Relaxed structures: CaPd2As2

In CaPd2As2, every Pd atom was replaced by Fe or Ni. Each began in the structure of CaPd2As2, and the atoms and the lattice relaxed within its symmetry.

CaPd2As2 (I4/mmm), relaxed in PBEsol (VASP):
{"group": "I4/mmm", "cell": {"a": 4.281, "c": 10.136}, "sites": [["As", "4e", 0, 0, 0.3788], ["Ca", "2a", 0, 0, 0], ["Pd", "4d", 0, 0.5, 0.25]]}

CaFe2As2 (I4/mmm), held on the lattice of CaPd2As2, spin-polarized, relaxed in PBEsol (VASP):
{"group": "I4/mmm", "cell": {"a": 4.281, "c": 10.136}, "sites": [["As", "4e", 0, 0, 0.3522], ["Ca", "2a", 0, 0, 0], ["Fe", "4d", 0, 0.5, 0.25]]}
